Relaxed structures: MoReS2Se2

In MoReS2Se2, every Mo atom was replaced by Sn or W. Each began in the structure of MoReS2Se2, and the atoms and the lattice relaxed within its symmetry.

MoReS2Se2 (P-6m2), unstable to distortion according to a learned potential, relaxed in PBE+D3(BJ) (VASP):
{"group": "P-6m2", "cell": {"a": 3.153, "c": 12.544}, "sites": [["Mo", "1b", 0, 0, 0.5], ["Re", "1c", "1/3", "2/3", 0], ["S", "2h", "1/3", "2/3", 0.375], ["Se", "2g", 0, 0, 0.1408]]}

SnReS2Se2 (P-6m2), unstable to distortion according to a learned potential, relaxed in PBE+D3(BJ) (VASP):
{"group": "P-6m2", "cell": {"a": 3.489, "c": 11.896}, "sites": [["Re", "1c", "1/3", "2/3", 0], ["S", "2h", "1/3", "2/3", 0.3622], ["Se", "2g", 0, 0, 0.1292], ["Sn", "1b", 0, 0, 0.5]]}

WReS2Se2 (P-6m2), unstable to distortion according to a learned potential, relaxed in PBE+D3(BJ) (VASP):
{"group": "P-6m2", "cell": {"a": 3.153, "c": 12.656}, "sites": [["Re", "1c", "1/3", "2/3", 0], ["S", "2h", "1/3", "2/3", 0.3753], ["Se", "2g", 0, 0, 0.1396], ["W", "1b", 0, 0, 0.5]]}
